Relaxed structures: AuIn6Bi2

Films of AuIn6Bi2 were cut with (100) or (110) faces. Each has the bulk's composition, and bare surfaces. Indices refer to the conventional cell of the ordered crystal (P2/m). The in-plane lattice was held at the bulk's, and all atoms relaxed.

AuIn6Bi2 (P2/m), relaxed in PBEsol (GPAW):
{"group": "P2/m", "cell": {"a": 7.449, "b": 4.583, "c": 8.275, "beta": 115.64}, "sites": [["Au", "1a", 0, 0, 0], ["Bi", "2n", 0.3417, 0.5, 0.63], ["In", "2m", 0.0896, 0, 0.6998], ["In", "2m", 0.4139, 0, 0.1265], ["In", "2n", 0.1671, 0.5, 0.2187]]}

The (100) surface of AuIn6Bi2 (P2/m), 13.4 Å film, relaxed in r2SCAN (VASP):
18
Lattice="4.6545 0 0 0 8.2709 0 0 0 25.2521" pbc="T T F"
In 0 2.781 6.081
Bi 2.327 6.831 7.215
In 2.327 3.688 7.882
In 0 0.342 8.061
Au 0 2.854 9.383
In 0 5.707 9.391
In 2.327 1.845 10.721
Bi 2.327 7.165 11.34
In 0 3.492 12.134
In 0 6.235 13.118
Bi 2.327 2.561 13.912
In 2.327 7.882 14.531
In 0 4.02 15.861
Au 0 6.873 15.869
In 0 1.114 17.191
In 2.327 6.038 17.37
Bi 2.327 2.896 18.038
In 0 6.945 19.171

The (100) surface of AuIn6Bi2 (P2/m), 13.4 Å film, relaxed in PBEsol (GPAW):
18
Lattice="4.581 0 0 0 8.2798 0 0 0 25.2521" pbc="T T F"
In 0 2.546 6.197
Bi 2.29 6.712 7.345
In 2.29 3.595 7.915
In 0 0.23 8.246
Au 0 2.778 9.426
In 0 5.594 9.459
In 2.29 1.83 10.789
Bi 2.29 7.147 11.292
In 0 3.499 12.15
In 0 6.238 13.102
Bi 2.29 2.59 13.961
In 2.29 7.908 14.463
In 0 4.144 15.793
Au 0 6.96 15.826
In 0 1.227 17.006
In 2.29 6.142 17.337
Bi 2.29 3.026 17.908
In 0 7.191 19.055

The (110) surface of AuIn6Bi2 (P2/m), 7.6 Å film, relaxed in r2SCAN (VASP):
18
Lattice="8.2709 0.0087 0 -3.234 8.2751 0 0 0 19.9258" pbc="T T F"
In 6.743 0.215 7.022
In -1.343 4.916 7.14
Bi 0.498 7.456 7.06
In 2.034 1.667 7.62
Au -0.534 2.472 8.386
In 4.837 2.726 8.414
Bi 4.295 5.896 8.562
In 1.331 4.746 8.911
In 0.198 0.233 9.967
In -0.19 7.703 9.959
In 6.948 3.199 11.015
Bi 3.984 2.049 11.364
In 3.442 5.219 11.512
Au 0.542 5.464 11.54
In -2.026 6.269 12.306
In 1.351 3.019 12.786
Bi 7.78 0.488 12.866
In 1.536 7.729 12.904

The (110) surface of AuIn6Bi2 (P2/m), 7.6 Å film, relaxed in PBEsol (GPAW):
18
Lattice="8.2798 0.0098 0 -3.2363 8.1235 0 0 0 19.9258" pbc="T T F"
Bi 0.636 7.29 7.004
In 3.66 8.113 7.361
In -1.208 4.956 7.531
In 2.124 1.611 7.712
In 4.991 2.588 7.886
Au -0.453 2.433 8.385
In 1.567 4.539 9.043
Bi 4.503 5.689 9.076
In -0.245 7.423 9.825
In 0.254 0.367 10.101
Bi 3.786 2.112 10.85
In 6.721 3.262 10.883
Au 0.463 5.358 11.541
In 3.298 5.212 12.039
In -2.115 6.18 12.214
In 1.217 2.835 12.394
In 1.393 7.811 12.565
Bi 7.653 0.511 12.922
